Computed properties of LaAuSeTe (R-3m)

LaAuSeTe was derived from LaAgSeTe (R-3m) by replacing Ag by Au.

How was it computed?
The geometry is from r2SCAN (our DFT code, 500 eV cutoff) under symmetry constraints. Values from PBEsol (our DFT code), the machine-learned potential SevenNet-l3i5 and mBEEF (VASP) follow a separate relaxation.

Computing times, on virtual CPUs of a shared AMD EPYC server
Method | k-points | One run
r2SCAN (our DFT code) | 9×9×9 | 2.5 min on 1 CPU
r2SCAN (VASP) | 9×9×9 | not given
PBEsol (our DFT code) | 9×9×9 | 73 s on 1 CPU
mBEEF (VASP) | 9×9×9 | not given
r2SCAN+SOC (our DFT code) | 9×9×9 | 87 s on 4 CPUs
HSE06 (our DFT code) | 9×9×9 | 75 s on 16 CPUs
SevenNet-l3i5 | n/a | under 1 s on 1 CPU
One run is the wall time to compute the 8-atom cell from scratch, at fixed geometry with those k-points, plus any analysis of its bands, orbitals and charges, which differs between methods.

An atom moved by 1.0 Å as the cell relaxed, so its bonds may not be those that it was built with. mBEEF is a meta-GGA that was fitted to molecules, solids and adsorption together. The density of states is a broadened average over interpolated bands, and can be 20% or more from the value at the Fermi level itself.

Where are the atoms?
The crystal is trigonal (R-3m). Its primitive cell in fractional coordinates:
a, b, c = 4.728, 4.728, 12.892 Å; α, β, γ = 100.57°, 90°, 60°
Se 0.3052 0.3896 0.0844
Se 0.6948 0.6104 0.9156
Au 0.2225 0.555 0.3325
Au 0.7775 0.445 0.6675
Te 0.1185 0.7629 0.6444
Te 0.8815 0.2371 0.3556
La 0.3893 0.2214 0.8321
La 0.6107 0.7786 0.1679

What is known of its stability?
At 0 K, r2SCAN finds no imaginary vibration at the zone centre.

What does the calculation predict?
Formation energy (eV/atom): r2SCAN gives −1.311, PBEsol gives −1.118, SevenNet-l3i5 gives −1.203, mBEEF gives −1.328
Volume per atom (Å³): r2SCAN gives 30.49, PBEsol gives 28.84, SevenNet-l3i5 gives 32.30, mBEEF gives 31.60
Bulk modulus (GPa): SevenNet-l3i5 gives 34
Density of states at E_F (states/eV per atom): r2SCAN gives 0.03, PBEsol gives 0.04, mBEEF gives 0.03
Highest phonon at Γ (cm⁻¹): r2SCAN gives 171, PBEsol gives 173, SevenNet-l3i5 gives 163

It has no band gap in r2SCAN.